Relaxed structures: Sc2TeSe

The amount of I in Sc2TeSe was varied, by putting it in place of one Te atom in cells of 52, 28 and 16 atoms. In each cell the atoms and the lattice relaxed.

Sc2TeSe (R3m), relaxed in r2SCAN:
{"group": "R3m", "cell": {"a": 3.899, "c": 20.662}, "sites": [["Sc", "3a", 0, 0, 0.1878], ["Sc", "3a", 0, 0, 0.9999], ["Se", "3a", 0, 0, 0.5965], ["Te", "3a", 0, 0, 0.4257]]}

Sc2TeSe (R3m), relaxed in HSE06:
{"group": "R3m", "cell": {"a": 3.881, "c": 20.558}, "sites": [["Sc", "3a", 0, 0, 0.188], ["Sc", "3a", 0, 0, 0.9996], ["Se", "3a", 0, 0, 0.5964], ["Te", "3a", 0, 0, 0.4258]]}

I substituting for Te in Sc2TeSe (R3m), 7.69% I, relaxed in r2SCAN:
{"group": "R3", "cell": {"a": 14.054, "c": 20.717}, "sites": [["I", "3a", 0, 0, 0.8083], ["Sc", "3a", 0, 0, 0.385], ["Sc", "3a", 0, 0, 0.5728], ["Sc", "9b", 0.0254, 0.5894, 0.2392], ["Sc", "9b", 0.0256, 0.5891, 0.0517], ["Sc", "9b", 0.0529, 0.1855, 0.7152], ["Sc", "9b", 0.0538, 0.1842, 0.9073], ["Sc", "9b", 0.1024, 0.3587, 0.2394], ["Sc", "9b", 0.103, 0.3591, 0.0516], ["Sc", "9b", 0.1782, 0.127, 0.0513], ["Sc", "9b", 0.1797, 0.128, 0.2393], ["Se", "3a", 0, 0, 0.9785], ["Se", "9b", 0.0251, 0.5904, 0.6484], ["Se", "9b", 0.0512, 0.1793, 0.3146], ["Se", "9b", 0.103, 0.3612, 0.647], ["Se", "9b", 0.1794, 0.1282, 0.6481], ["Te", "9b", 0.0259, 0.5894, 0.4769], ["Te", "9b", 0.0516, 0.1793, 0.1438], ["Te", "9b", 0.1026, 0.36, 0.4769], ["Te", "9b", 0.1795, 0.1282, 0.4774]]}

I substituting for Te in Sc2TeSe (R3m), 7.69% I, relaxed in PBEsol:
{"group": "R3", "cell": {"a": 13.836, "c": 20.516}, "sites": [["I", "3a", 0, 0, 0.8093], ["Sc", "3a", 0, 0, 0.3849], ["Sc", "3a", 0, 0, 0.573], ["Sc", "9b", 0.0252, 0.5894, 0.2394], ["Sc", "9b", 0.0256, 0.5891, 0.0516], ["Sc", "9b", 0.0525, 0.1842, 0.7157], ["Sc", "9b", 0.0533, 0.1831, 0.9072], ["Sc", "9b", 0.1025, 0.3587, 0.2396], ["Sc", "9b", 0.1029, 0.3591, 0.0515], ["Sc", "9b", 0.1783, 0.1271, 0.0512], ["Sc", "9b", 0.1797, 0.1281, 0.2396], ["Se", "3a", 0, 0, 0.9783], ["Se", "9b", 0.0252, 0.5903, 0.6477], ["Se", "9b", 0.0512, 0.1793, 0.3139], ["Se", "9b", 0.1029, 0.3608, 0.6465], ["Se", "9b", 0.1795, 0.1283, 0.6473], ["Te", "9b", 0.0257, 0.5894, 0.4773], ["Te", "9b", 0.0515, 0.1793, 0.1443], ["Te", "9b", 0.1025, 0.3598, 0.4774], ["Te", "9b", 0.1795, 0.1282, 0.4778]]}

I substituting for Te in Sc2TeSe (R3m), 7.69% I, relaxed in HSE06:
{"group": "R3", "cell": {"a": 13.981, "c": 20.63}, "sites": [["I", "3a", 0, 0, 0.4223], ["Sc", "3a", 0, 0, 0.6578], ["Sc", "3a", 0, 0, 0.846], ["Sc", "9b", 0.0254, 0.4358, 0.3245], ["Sc", "9b", 0.0257, 0.4363, 0.5127], ["Sc", "9b", 0.0513, 0.8732, 0.1796], ["Sc", "9b", 0.0516, 0.872, 0.9913], ["Sc", "9b", 0.1027, 0.7439, 0.3248], ["Sc", "9b", 0.1032, 0.7442, 0.5126], ["Sc", "9b", 0.1839, 0.0537, 0.3234], ["Sc", "9b", 0.1855, 0.053, 0.5158], ["Se", "3a", 0, 0, 0.2523], ["Se", "9b", 0.0281, 0.4365, 0.9173], ["Se", "9b", 0.0512, 0.8718, 0.5827], ["Se", "9b", 0.1014, 0.7428, 0.9158], ["Se", "9b", 0.1793, 0.0512, 0.9162], ["Te", "9b", 0.0267, 0.4359, 0.0871], ["Te", "9b", 0.0513, 0.8719, 0.7533], ["Te", "9b", 0.1032, 0.744, 0.0871], ["Te", "9b", 0.1792, 0.0516, 0.0868]]}

I substituting for Te in Sc2TeSe (R3m), 14.3% I, relaxed in r2SCAN:
{"group": "R3", "cell": {"a": 10.318, "c": 20.743}, "sites": [["I", "3a", 0, 0, 0.29], ["Sc", "3a", 0, 0, 0.5262], ["Sc", "3a", 0, 0, 0.7133], ["Sc", "9b", 0.0488, 0.8017, 0.3834], ["Sc", "9b", 0.0492, 0.8039, 0.1907], ["Sc", "9b", 0.1422, 0.4258, 0.5265], ["Sc", "9b", 0.1439, 0.43, 0.7142], ["Se", "3a", 0, 0, 0.1202], ["Se", "9b", 0.051, 0.8149, 0.7853], ["Se", "9b", 0.1433, 0.43, 0.1166], ["Te", "9b", 0.0478, 0.8092, 0.9552], ["Te", "9b", 0.1434, 0.4275, 0.2884]]}

I substituting for Te in Sc2TeSe (R3m), 14.3% I, relaxed in PBEsol:
{"group": "R3", "cell": {"a": 10.154, "c": 20.551}, "sites": [["I", "3a", 0, 0, 0.7109], ["Sc", "3a", 0, 0, 0.2863], ["Sc", "3a", 0, 0, 0.4741], ["Sc", "9b", 0.0473, 0.2371, 0.9524], ["Sc", "9b", 0.0489, 0.24, 0.1404], ["Sc", "9b", 0.1368, 0.7152, 0.2838], ["Sc", "9b", 0.1388, 0.7155, 0.4756], ["Se", "3a", 0, 0, 0.8797], ["Se", "9b", 0.0468, 0.2369, 0.5491], ["Se", "9b", 0.1468, 0.7168, 0.881], ["Te", "9b", 0.0489, 0.2389, 0.3786], ["Te", "9b", 0.1426, 0.7144, 0.7119]]}

I substituting for Te in Sc2TeSe (R3m), 14.3% I, relaxed in HSE06:
{"group": "R3", "cell": {"a": 10.261, "c": 20.669}, "sites": [["I", "3a", 0, 0, 0.7102], ["Sc", "3a", 0, 0, 0.2865], ["Sc", "3a", 0, 0, 0.474], ["Sc", "9b", 0.0474, 0.2366, 0.9523], ["Sc", "9b", 0.0499, 0.2409, 0.1404], ["Sc", "9b", 0.1349, 0.7156, 0.2832], ["Sc", "9b", 0.1375, 0.7159, 0.476], ["Se", "3a", 0, 0, 0.8797], ["Se", "9b", 0.0466, 0.2366, 0.5501], ["Se", "9b", 0.1484, 0.7179, 0.8812], ["Te", "9b", 0.0491, 0.239, 0.3783], ["Te", "9b", 0.1426, 0.7146, 0.7115]]}

I substituting for Te in Sc2TeSe (R3m), 25% I, relaxed in r2SCAN:
{"group": "R3m", "cell": {"a": 7.805, "c": 20.835}, "sites": [["I", "3a", 0, 0, 0.0805], ["Sc", "3a", 0, 0, 0.3109], ["Sc", "3a", 0, 0, 0.4991], ["Sc", "9b", 0.0159, 0.508, 0.3096], ["Sc", "9b", 0.0262, 0.5131, 0.5024], ["Se", "3a", 0, 0, 0.9143], ["Se", "9b", 0.0041, 0.502, 0.9003], ["Te", "9b", 0.1674, 0.3349, 0.4063]]}

I substituting for Te in Sc2TeSe (R3m), 25% I, relaxed in PBEsol:
{"group": "R3m", "cell": {"a": 7.68, "c": 20.608}, "sites": [["I", "3a", 0, 0, 0.5774], ["Sc", "3a", 0, 0, 0.811], ["Sc", "3a", 0, 0, 0.9993], ["Sc", "9b", 0.0117, 0.5058, 0.81], ["Sc", "9b", 0.0179, 0.5089, 0.002], ["Se", "3a", 0, 0, 0.4116], ["Se", "9b", 0.0027, 0.5014, 0.4019], ["Te", "9b", 0.1673, 0.3346, 0.9064]]}

I substituting for Te in Sc2TeSe (R3m), 25% I, relaxed in HSE06:
{"group": "R3m", "cell": {"a": 7.771, "c": 20.772}, "sites": [["I", "3a", 0, 0, 0.9161], ["Sc", "3a", 0, 0, 0.5007], ["Sc", "3a", 0, 0, 0.6891], ["Sc", "9b", 0.175, 0.3499, 0.0239], ["Sc", "9b", 0.1852, 0.3704, 0.8308], ["Se", "3a", 0, 0, 0.0817], ["Se", "9b", 0.1696, 0.3393, 0.4344], ["Te", "9b", 0.0011, 0.5005, 0.9282]]}
